Crystal record: Ti4Se5 (I4/m)

This crystal was modelled from Ti4O5 (I4/m) by replacing O by Se.

Method
Our DFT code relaxed the cell in r2SCAN, with our DFT code's soft PAW datasets, plane waves to 500 eV, Gaussian smearing of 0.1 eV. A copy was also relaxed with the hybrid HSE06 (our DFT code).

Computing times, on virtual CPUs of a shared AMD EPYC server
Method | k-points | One run
r2SCAN (our DFT code) | 8×8×8 | 86 s on 1 CPU
r2SCAN (VASP) | 8×8×8 | not given
r2SCAN (our DFT code, second run) | 8×8×8 | 51 s on 1 CPU
TM (VASP) | 8×8×8 | not given
HSE06 (our DFT code) | 8×8×8 | 86 s on 16 CPUs
HISS (our DFT code) | 8×8×8 | 66 s on 16 CPUs
One run is the wall time to compute the 9-atom cell from scratch, at fixed geometry with those k-points, plus any analysis of its bands, orbitals and charges, which differs between methods.

r2SCAN: This metal's phonons change too much with the k-mesh or smearing to give. HSE06 tends to make a metal's bands too wide and its moments too large, so a GGA is often nearer to measurement. The density of states is a broadened average over interpolated bands, and can be 20% or more from the value at the Fermi level itself.

Properties
Method | Formation energy (eV/atom) | Volume per atom (Å³) | Density of states at E_F (states/eV per atom)
r2SCAN | −1.199 | 18.91 | 0.87
HSE06 | −1.128 | 18.40 | 0.52

It has no band gap in r2SCAN, and the states at the Fermi level are mainly Ti d. It has none in HSE06 or HISS either. The hybrid HISS in our DFT code disagrees on the density of states at E_F, giving 0.24 states/eV per atom.

Stability
At 0 K, PBEsol in our DFT code finds no imaginary vibration at the zone centre, though HSE06 finds it unstable, with imaginary vibration at the zone centre (down to 127i cm⁻¹).

Structure
The crystal is tetragonal (I4/m). Its primitive cell in JSON:
{"lattice_angstrom": [[-4.0715, 4.0715, 2.5661], [4.0715, -4.0715, 2.5661], [4.0715, 4.0715, -2.5661]], "species": ["Se", "Se", "Se", "Se", "Se", "Ti", "Ti", "Ti", "Ti"], "fractional": [[0.0, 0.0, 0.0], [0.2169, 0.5976, 0.8145], [0.7831, 0.4024, 0.1855], [0.4024, 0.2169, 0.6192], [0.5976, 0.7831, 0.3808], [0.0803, 0.3107, 0.391], [0.9197, 0.6893, 0.609], [0.6893, 0.0803, 0.7696], [0.3107, 0.9197, 0.2304]]}